Relaxed structures: Cu2NI

In Cu2NI, every I atom was replaced by Cl or Br. Each began in the structure of Cu2NI, and the atoms and the lattice relaxed within its symmetry.

Cu2NBr (P-6m2), held on the lattice of Cu2NI, relaxed in PBEsol (VASP):
{"group": "P-6m2", "cell": {"a": 3.819, "c": 16.868}, "sites": [["Br", "1c", "1/3", "2/3", 0], ["Br", "2g", 0, 0, 0.3109], ["Cu", "1d", "1/3", "2/3", 0.5], ["Cu", "1e", "2/3", "1/3", 0], ["Cu", "2h", "1/3", "2/3", 0.1796], ["Cu", "2i", "2/3", "1/3", 0.3924], ["N", "1f", "2/3", "1/3", 0.5], ["N", "2g", 0, 0, 0.1917]]}
